Sr2CoFeF9 (P21)

The starting structure is that of Ba2CuAlF9 (P21), with Al replaced by Fe, Ba replaced by Sr, and Cu replaced by Co.

VASP relaxed the atoms and the lattice in PBE+U, with PBE PAW potentials (F, Fe_pv, Co, Sr_sv), a 520 eV cutoff, Gaussian smearing of 0.05 eV, U = 5.3 eV on Fe d, U = 3.32 eV on Co d and 4×3×3 k-points along the computed cell's own vectors. r2SCAN was run once at that geometry, with no U, from the same starting spins. The spins are collinear and spin–orbit coupling is left out, so no moment has an orbital part. An atom's moment is the part within a sphere round it, so the atoms' moments needn't add up to the cell's. In a test, such moments on V to Ni lay typically 0.2 to 0.4 μB from measured ordered moments. In a test, a search of spin orders like the one below ended with antiparallel spins for three in four known antiferromagnets, and with parallel ones for seven in eight ferromagnets.

Computing times, on virtual CPUs of a shared server
Method | k-points | Work | Runs | Total CPU time
PBE+U (VASP) | 4×3×3 | 1 cell of 26 atoms, relaxed | 21 | 75 h
r2SCAN (VASP) | 4×3×3 | 1 cell of 26 atoms, fixed geometry | 1 | 4.5 h
A total includes any relaxation, mostly from another method's geometry, and further runs for band edges, spin states, other properties or references, whose cells and meshes can differ.

The PBE+U formation energy is against the pure elements, each relaxed by the same method but with no U on Fe or Co. It includes the fitted corrections of Wang et al. (2021) that the Materials Project uses: −0.462 eV for each F, −2.256 eV for each Fe and −1.638 eV for each Co. In a test on known compounds, such values lay typically 0.05 eV per atom from measured enthalpies, and over 0.18 in one case of ten. It doesn't show whether the crystal is stable against other compounds.

The crystal is monoclinic, P21 (No. 4), with a = 5.710 Å, b = 7.528 Å, c = 8.690 Å, β = 92.7°. These and the sites are of the conventional cell, and the computed one has 26 atoms.

Element | Site | Position | Spin moment in PBE+U (μB) | Spin moment in r2SCAN (μB)
F | 2a | 0.0500, 0.8751, 0.1664 | −0.03 | −0.04
F | 2a | 0.0119, 0.7190, 0.7009 | 0.08 | 0.10
F | 2a | 0.4325, 0.2754, 0.8097 | −0.03 | −0.04
F | 2a | 0.5263, 0.1523, 0.2803 | 0.09 | 0.11
F | 2a | 0.1566, 0.5224, 0.0782 | −0.04 | −0.05
F | 2a | 0.2549, 0.8157, 0.4579 | 0.04 | 0.05
F | 2a | 0.0800, 0.0746, 0.6316 | 0.06 | 0.07
F | 2a | 0.6639, 0.4209, 0.1041 | 0.11 | 0.14
F | 2a | 0.4196, 0.4857, 0.3755 | 0.05 | 0.06
Fe | 2a | 0.7108, 0.3695, 0.3163 | 4.41 | 4.26
Co | 2a | 0.2555, 0.6819, 0.2453 | −2.77 | −2.72
Sr | 2a | 0.2077, 0.1882, 0.0460 | 0.00 | 0.00
Sr | 2a | 0.1890, 0.4194, 0.6095 | 0.00 | 0.00

Property | Method and value
Net spin moment of the 26-atom cell | PBE+U gives 4.00 μB, r2SCAN gives 4.00 μB
Formation energy | PBE+U gives −3.308 eV/atom
Volume | PBE+U gives 14.35 Å³ per atom

In PBE+U the state given has antiparallel spins that don't cancel, and a gap at the computed k-points. Its spins started with sizes of 5 μB on Fe and 4 μB on Co. The crystal was first relaxed from a start with parallel spins, and two other patterns of signs were then tried at that geometry. The lower lay 14 meV per atom of Co or Fe below the first state, so it was relaxed in its turn and is the one given. The first had parallel spins, with a net moment of 16.00 μB for this cell. An order that wasn't tried may lie lower. The same was done from low starting moments on Co, which ended 90 meV per atom higher, with up to 0.9 μB on Co. The relaxation kept the symmetry of the atoms and their starting spins. Any distortions of under 0.02 Å were then averaged out.